Crystal record: Ba2CaV2O8 (R-3m)

The starting structure is that of Ba3P2O8 (R-3m), with P replaced by V, and the Ba on one of its sites replaced by Ca.

VASP relaxed the atoms and the lattice in PBE+U, with PBE PAW potentials (O, Ca_pv, V_pv, Ba_sv_GW), a 520 eV cutoff, Gaussian smearing of 0.05 eV, U = 3.25 eV on V d and 5×5×5 k-points along the computed cell's own vectors. r2SCAN was run once at that geometry, with no U, from the same starting spins. The spins are collinear and spin–orbit coupling is left out, so no moment has an orbital part. An atom's moment is the part within a sphere round it, so the atoms' moments needn't add up to the cell's.

Computing times, on virtual CPUs of a shared server
Method | k-points | Work | Runs | Total CPU time
PBE+U (VASP) | 5×5×5 | 1 cell of 13 atoms, relaxed | 5 | 3.2 h
r2SCAN (VASP) | 5×5×5 | 1 cell of 13 atoms, fixed geometry | 1 | 27 min
A total includes any relaxation, mostly from another method's geometry, and further runs for band edges, spin states, other properties or references, whose cells and meshes can differ.

A machine-learned potential finds that the relaxed structure, once disturbed, distorts and gains about 9 meV per atom or more. The PBE+U formation energy is against the pure elements, each relaxed by the same method but with no U on V. It includes the fitted corrections of Wang et al. (2021) that the Materials Project uses: −0.687 eV for each O and −1.700 eV for each V. In a test on known compounds, such values lay typically 0.05 eV per atom from measured enthalpies, and over 0.18 in one case of ten. It doesn't show whether the crystal is stable against other compounds.

The crystal is trigonal (R-3m). Its 13-atom cell in JSON:
{"lattice_angstrom": [[-2.9065, 5.0342, 0.0], [2.9065, 5.0342, 0.0], [2.9065, -1.6781, -6.9451]], "species": ["O", "O", "O", "O", "O", "O", "O", "O", "Ca", "V", "V", "Ba", "Ba"], "fractional": [[0.9795, 0.2618, 0.7177], [0.4763, 0.2618, 0.7177], [0.9795, 0.7586, 0.7177], [0.0205, 0.2414, 0.2823], [0.0205, 0.7382, 0.2823], [0.6387, 0.6806, 0.9581], [0.3613, 0.3194, 0.0419], [0.5237, 0.7382, 0.2823], [0.0, 0.0, 0.0], [0.1981, 0.4009, 0.7972], [0.8019, 0.5991, 0.2028], [0.598, 0.201, 0.397], [0.402, 0.799, 0.603]]}

Spin moments in μB, in the same order of atoms:
PBE+U: 0.00 0.00 0.00 0.00 0.00 0.00 0.00 0.00 0.00 0.00 0.00 0.00 0.00
r2SCAN: 0.00 0.00 0.00 0.00 0.00 0.00 0.00 0.00 0.00 0.00 0.00 0.00 0.00

Property | Method and value
Net spin moment of the 13-atom cell | PBE+U gives 0.00 μB, r2SCAN gives 0.00 μB
Formation energy | PBE+U gives −2.988 eV/atom
Volume | PBE+U gives 15.63 Å³ per atom

In PBE+U the state given has no atom with a moment of 0.1 μB or more, and a gap at the computed k-points. Its spins started with sizes of 3 μB on V. The crystal was first relaxed from a start with parallel spins, and two other patterns of signs were then tried at that geometry. Both ended with much the same moments as the first. An order that wasn't tried may lie lower. The relaxation kept the symmetry of the atoms and their starting spins. Any distortions of under 0.02 Å were then averaged out.